Monoclinic AgMnHf2F11 from first principles

The starting structure is that of NaCuZr2F11 (P-1), with Cu replaced by Mn, Zr replaced by Hf, and Na replaced by Ag.

Method
VASP relaxed the atoms and the lattice in PBE+U, with PBE PAW potentials (F, Mn_pv, Ag, Hf_pv), a 520 eV cutoff, Gaussian smearing of 0.05 eV, U = 3.9 eV on Mn d and 4×4×4 k-points along the computed cell's own vectors. r2SCAN was run once at that geometry, with no U, from the same starting spins. The spins are collinear and spin–orbit coupling is left out, so no moment has an orbital part. An atom's moment is the part within a sphere round it, so the atoms' moments needn't add up to the cell's. In a test, such moments on V to Ni lay typically 0.2 to 0.4 μB from measured ordered moments.

Computing times, on virtual CPUs of a shared server
Method | k-points | Work | Runs | Total CPU time
PBE+U (VASP) | 4×4×4 | 1 cell of 15 atoms, relaxed | 2 | 38 min
r2SCAN (VASP) | 4×4×4 | 1 cell of 15 atoms, fixed geometry | 1 | 50 min
A total includes any relaxation, mostly from another method's geometry, and further runs for band edges, spin states, other properties or references, whose cells and meshes can differ.

The PBE+U formation energy is against the pure elements, each relaxed by the same method but with no U on Mn. It includes the fitted corrections of Wang et al. (2021) that the Materials Project uses: −0.462 eV for each F and −1.668 eV for each Mn. In a test on known compounds, such values lay typically 0.05 eV per atom from measured enthalpies, and over 0.18 in one case of ten. It doesn't show whether the crystal is stable against other compounds.

Structure
The crystal is monoclinic (C2/m). Its 15-atom cell in JSON:
{"lattice_angstrom": [[5.8802, 0.0174, -0.0606], [-1.6945, 5.6274, -0.2026], [-0.9656, -3.3291, 7.1902]], "species": ["F", "F", "F", "F", "F", "F", "F", "F", "F", "F", "F", "Mn", "Ag", "Hf", "Hf"], "fractional": [[0.2794, 0.8344, 0.1138], [0.2001, 0.9229, 0.6865], [0.7636, 0.4864, 0.6865], [0.7206, 0.1656, 0.8862], [0.3381, 0.3381, 0.0], [0.7999, 0.0771, 0.3135], [0.7468, 0.6019, 0.3487], [0.2532, 0.3981, 0.6513], [0.2364, 0.5136, 0.3135], [0.5, 0.0, 0.5], [0.6619, 0.6619, 0.0], [0.0, 0.5, 0.5], [0.0, 0.0, 0.0], [0.4907, 0.2707, 0.7614], [0.5093, 0.7293, 0.2386]]}

Spin moments in μB, in the same order of atoms:
PBE+U: 0.00 0.02 0.02 0.00 0.00 0.02 0.01 0.01 0.02 0.00 0.00 4.70 0.00 0.01 0.01
r2SCAN: 0.00 0.02 0.02 0.00 0.00 0.02 0.02 0.02 0.02 0.00 0.00 4.65 0.00 0.02 0.02

Results
Net spin moment of the 15-atom cell: PBE+U gives 5.00 μB, r2SCAN gives 5.00 μB
Formation energy: PBE+U gives −3.573 eV/atom
Volume: PBE+U gives 15.57 Å³ per atom

In PBE+U the state given has parallel spins, and a gap at the computed k-points. Its spins started with sizes of 5 μB on Mn. The crystal was relaxed from a start with parallel spins. No other order was tried, so the true one is left open. The relaxation kept the symmetry of the atoms and their starting spins. Any distortions of under 0.02 Å were then averaged out. The crystal started in the space group P-1 and ended in C2/m.